Relaxed structures: WMo3Te8

In WMo3Te8, every Te atom was replaced by S or Se. Each began in the structure of WMo3Te8, and the atoms and the lattice relaxed within its symmetry.

WMo3Te8 (Pm), relaxed in LDA (SIESTA):
{"group": "Pm", "cell": {"a": 6.262, "b": 3.48, "c": 13.53, "beta": 92.47}, "sites": [["Mo", "1a", 0.8218, 0, 0.9924], ["Mo", "1b", 0.1802, 0.5, 0.0082], ["Mo", "1b", 0.6756, 0.5, 0.4923], ["Te", "1a", 0.0919, 0, 0.1535], ["Te", "1a", 0.4174, 0, 0.8955], ["Te", "1a", 0.5651, 0, 0.3458], ["Te", "1a", 0.9361, 0, 0.6051], ["Te", "1b", 0.0624, 0.5, 0.3946], ["Te", "1b", 0.432, 0.5, 0.6537], ["Te", "1b", 0.5845, 0.5, 0.105], ["Te", "1b", 0.91, 0.5, 0.847], ["W", "1a", 0.3229, 0, 0.507]]}

WMo3S8 (Pm), relaxed in r2SCAN+D3(BJ) (VASP):
{"group": "Pm", "cell": {"a": 5.7, "b": 3.216, "c": 11.958, "beta": 95.41}, "sites": [["Mo", "1a", 0.8012, 0, 0.9935], ["Mo", "1b", 0.1993, 0.5, 0.0066], ["Mo", "1b", 0.6961, 0.5, 0.4943], ["S", "1a", 0.1119, 0, 0.1431], ["S", "1a", 0.3969, 0, 0.8908], ["S", "1a", 0.5579, 0, 0.3567], ["S", "1a", 0.9408, 0, 0.609], ["S", "1b", 0.062, 0.5, 0.3909], ["S", "1b", 0.4388, 0.5, 0.6435], ["S", "1b", 0.6037, 0.5, 0.1093], ["S", "1b", 0.8886, 0.5, 0.8569], ["W", "1a", 0.3029, 0, 0.5054]]}

WMo3S8 (Pm), relaxed in rev-vdW-DF2 (VASP):
{"group": "Pm", "cell": {"a": 5.709, "b": 3.197, "c": 11.998, "beta": 95.74}, "sites": [["Mo", "1a", 0.8002, 0, 0.9932], ["Mo", "1b", 0.2008, 0.5, 0.007], ["Mo", "1b", 0.6969, 0.5, 0.4939], ["S", "1a", 0.1114, 0, 0.1444], ["S", "1a", 0.397, 0, 0.8898], ["S", "1a", 0.5527, 0, 0.3553], ["S", "1a", 0.9437, 0, 0.6104], ["S", "1b", 0.0579, 0.5, 0.3893], ["S", "1b", 0.4445, 0.5, 0.6449], ["S", "1b", 0.604, 0.5, 0.1104], ["S", "1b", 0.8896, 0.5, 0.8557], ["W", "1a", 0.3014, 0, 0.5058]]}

WMo3S8 (Pm), relaxed in LDA (SIESTA):
{"group": "Pm", "cell": {"a": 5.656, "b": 3.162, "c": 11.57, "beta": 95.83}, "sites": [["Mo", "1a", 0.7998, 0, 0.9927], ["Mo", "1b", 0.2017, 0.5, 0.0071], ["Mo", "1b", 0.697, 0.5, 0.4938], ["S", "1a", 0.1106, 0, 0.1483], ["S", "1a", 0.3977, 0, 0.8868], ["S", "1a", 0.5506, 0, 0.3514], ["S", "1a", 0.9439, 0, 0.6131], ["S", "1b", 0.0569, 0.5, 0.387], ["S", "1b", 0.4458, 0.5, 0.649], ["S", "1b", 0.6039, 0.5, 0.1132], ["S", "1b", 0.8911, 0.5, 0.8515], ["W", "1a", 0.301, 0, 0.5062]]}

WMo3Se8 (Pm), relaxed in r2SCAN+D3(BJ) (VASP):
{"group": "Pm", "cell": {"a": 5.923, "b": 3.296, "c": 12.939, "beta": 94.13}, "sites": [["Mo", "1a", 0.8101, 0, 0.9934], ["Mo", "1b", 0.1926, 0.5, 0.007], ["Mo", "1b", 0.6874, 0.5, 0.4932], ["Se", "1a", 0.1054, 0, 0.144], ["Se", "1a", 0.4068, 0, 0.893], ["Se", "1a", 0.5593, 0, 0.3555], ["Se", "1a", 0.9398, 0, 0.607], ["Se", "1b", 0.0602, 0.5, 0.3927], ["Se", "1b", 0.4356, 0.5, 0.6442], ["Se", "1b", 0.596, 0.5, 0.1074], ["Se", "1b", 0.8972, 0.5, 0.8564], ["W", "1a", 0.3097, 0, 0.5061]]}

WMo3Se8 (Pm), relaxed in rev-vdW-DF2 (VASP):
{"group": "Pm", "cell": {"a": 5.94, "b": 3.294, "c": 12.925, "beta": 94.11}, "sites": [["Mo", "1a", 0.8102, 0, 0.993], ["Mo", "1b", 0.1929, 0.5, 0.0073], ["Mo", "1b", 0.6873, 0.5, 0.493], ["Se", "1a", 0.1039, 0, 0.1458], ["Se", "1a", 0.4077, 0, 0.8921], ["Se", "1a", 0.5579, 0, 0.3537], ["Se", "1a", 0.9398, 0, 0.6081], ["Se", "1b", 0.0588, 0.5, 0.3916], ["Se", "1b", 0.4373, 0.5, 0.6462], ["Se", "1b", 0.5955, 0.5, 0.1083], ["Se", "1b", 0.8992, 0.5, 0.8545], ["W", "1a", 0.3094, 0, 0.5064]]}

WMo3Se8 (Pm), relaxed in LDA (SIESTA):
{"group": "Pm", "cell": {"a": 5.881, "b": 3.273, "c": 12.516, "beta": 94.23}, "sites": [["Mo", "1a", 0.8098, 0, 0.9927], ["Mo", "1b", 0.1917, 0.5, 0.0076], ["Mo", "1b", 0.6875, 0.5, 0.4929], ["Se", "1a", 0.1038, 0, 0.1504], ["Se", "1a", 0.406, 0, 0.8897], ["Se", "1a", 0.5582, 0, 0.349], ["Se", "1a", 0.9403, 0, 0.6105], ["Se", "1b", 0.0596, 0.5, 0.3893], ["Se", "1b", 0.439, 0.5, 0.6509], ["Se", "1b", 0.5955, 0.5, 0.1106], ["Se", "1b", 0.8977, 0.5, 0.8498], ["W", "1a", 0.311, 0, 0.5066]]}
